Relaxed structures: WMoN2

Shear strain was applied to WMoN2 between [1-100] and [0001]. The strain is the decrease of the right angle between them, in hundredths of a radian. Only the atoms relaxed in the strained cells.

WMoN2 (P-3m1), +0.75% shear strain between [1-100] and [0001], relaxed in PBEsol (VASP):
{"group": "C2/m", "cell": {"a": 4.905, "b": 2.832, "c": 5.697, "beta": 90.43}, "sites": [["Mo", "2a", 0, 0, 0], ["N", "4i", 0.1667, 0.5, 0.7489], ["W", "2c", 0, 0, 0.5]]}

WMoN2 (P-3m1), +1.5% shear strain between [1-100] and [0001], relaxed in PBEsol (VASP):
{"group": "C2/m", "cell": {"a": 4.905, "b": 2.832, "c": 5.697, "beta": 90.86}, "sites": [["Mo", "2a", 0, 0, 0], ["N", "4i", 0.1667, 0.5, 0.7489], ["W", "2c", 0, 0, 0.5]]}

WMoN2 (P-3m1), +2.25% shear strain between [1-100] and [0001], relaxed in PBEsol (VASP):
{"group": "C2/m", "cell": {"a": 4.905, "b": 2.832, "c": 5.697, "beta": 91.29}, "sites": [["Mo", "2a", 0, 0, 0], ["N", "4i", 0.1667, 0.5, 0.7489], ["W", "2c", 0, 0, 0.5]]}
